Relaxed structures: Ba2SmPaO6

In Ba2SmPaO6, every Sm atom was replaced by Y, La or Nd. Each began in the structure of Ba2SmPaO6, and the atoms and the lattice relaxed within its symmetry.

Ba2SmPaO6 (Fm-3m), spin-polarized, unstable to distortion according to a learned potential, relaxed in PBEsol:
{"group": "Fm-3m", "cell": {"a": 8.824}, "sites": [["Ba", "8c", 0.25, 0.25, 0.25], ["O", "24e", 0, 0, 0.2438], ["Pa", "4a", 0, 0, 0], ["Sm", "4b", 0, 0, 0.5]]}

Ba2YPaO6 (Fm-3m), unstable to distortion according to a learned potential, relaxed in PBEsol:
{"group": "Fm-3m", "cell": {"a": 8.742}, "sites": [["Ba", "8c", 0.25, 0.25, 0.25], ["O", "24e", 0, 0, 0.2466], ["Pa", "4a", 0, 0, 0], ["Y", "4b", 0, 0, 0.5]]}

Ba2LaPaO6 (Fm-3m), unstable to distortion according to a learned potential, relaxed in PBEsol:
{"group": "Fm-3m", "cell": {"a": 8.982}, "sites": [["Ba", "8c", 0.25, 0.25, 0.25], ["La", "4b", 0, 0, 0.5], ["O", "24e", 0, 0, 0.2399], ["Pa", "4a", 0, 0, 0]]}

Ba2NdPaO6 (Fm-3m), spin-polarized, unstable to distortion according to a learned potential, relaxed in PBEsol:
{"group": "Fm-3m", "cell": {"a": 8.867}, "sites": [["Ba", "8c", 0.25, 0.25, 0.25], ["Nd", "4b", 0, 0, 0.5], ["O", "24e", 0, 0, 0.243], ["Pa", "4a", 0, 0, 0]]}
